Relaxed structures: Ir2SbAsS2

In Ir2SbAsS2, one Sb atom in 4 was replaced by Si, Sn or Te. All runs used one cell of 24 atoms, in which the atoms and the lattice relaxed.

Si substituting for Sb in Ir2SbAsS2 (P21), 1 in 4, relaxed in PBEsol (VASP):
24
Lattice="-5.8079 -0.0424 5.8077 5.8484 -5.8509 0.0834 5.8903 5.8922 0.0395" pbc="T T T"
S 0.71 -0.717 0.753
S 6.59 -0.677 0.842
As 2.263 2.244 0.787
As 8.12 2.265 0.82
Ir 5.863 3.031 1.41
Ir 5.88 -2.805 1.521
Ir 2.849 -0.047 1.513
Ir 8.738 -0.017 1.561
S 3.612 3.62 2.131
S 3.619 -2.253 2.168
Sb -0.69 0.728 2.187
Sb 5.169 0.723 2.244
Sb 0.727 -2.265 3.731
Si 0.764 3.626 3.691
S 2.286 -5.236 3.795
S 2.29 0.671 3.778
Ir 3.065 -2.999 4.421
Ir 2.994 2.901 4.362
Ir 0.077 0.057 4.522
Ir 5.98 -0.021 4.55
S -0.551 2.303 5.02
As -2.199 -0.734 5.071
As 3.699 -0.725 5.131
S -0.686 -3.687 5.158

Sn substituting for Sb in Ir2SbAsS2 (P21), 1 in 4, relaxed in PBEsol (VASP):
24
Lattice="-5.8261 0.004 5.8307 5.9113 -5.9134 0.0811 5.9065 5.9087 0.0843" pbc="T T T"
S 0.711 -0.704 0.762
As 2.261 2.242 0.802
S 6.619 -0.706 0.853
As 8.178 2.237 0.877
Ir 5.898 -2.88 1.42
Ir 2.878 -0.056 1.532
Ir 5.904 3.025 1.452
Ir 8.788 -0.056 1.616
S 3.662 -2.285 2.164
Sb -0.705 0.729 2.198
S 3.649 3.623 2.176
Sb 5.203 0.715 2.29
Sb 0.795 -2.229 3.711
Sn 0.787 3.681 3.71
S 2.332 -5.241 3.833
S 2.334 0.68 3.83
Ir 3.112 -3.01 4.464
Ir 0.083 0.071 4.55
Ir 3.131 2.891 4.459
Ir 5.997 0.096 4.65
S -0.628 -3.65 5.14
As -2.186 -0.718 5.111
As 3.731 -0.713 5.198
S -0.637 2.247 5.156

Te substituting for Sb in Ir2SbAsS2 (P21), 1 in 4, relaxed in PBEsol (VASP) (doubtful):
24
Lattice="-5.8643 -0.0163 5.8703 5.906 -5.9063 0.0582 5.9256 5.9257 0.0447" pbc="T T T"
S 0.702 -0.697 0.778
S 6.614 -0.681 0.818
As 2.275 2.24 0.775
As 8.185 2.248 0.84
Ir 5.903 -2.886 1.426
Ir 5.914 3.034 1.406
Ir 2.87 -0.049 1.513
Ir 8.786 -0.039 1.561
S 3.667 3.639 2.147
S 3.644 -2.279 2.164
Sb -0.733 0.716 2.206
Sb 5.184 0.74 2.253
Sb 0.776 -2.234 3.714
Te 0.792 3.689 3.705
S 2.311 -5.239 3.812
S 2.31 0.661 3.806
Ir 3.101 -3.011 4.465
Ir 3.103 2.906 4.465
Ir 0.058 0.07 4.553
Ir 5.969 0.068 4.604
As -2.207 -0.717 5.145
S -0.66 -3.671 5.166
As 3.694 -0.715 5.197
S -0.651 2.242 5.161
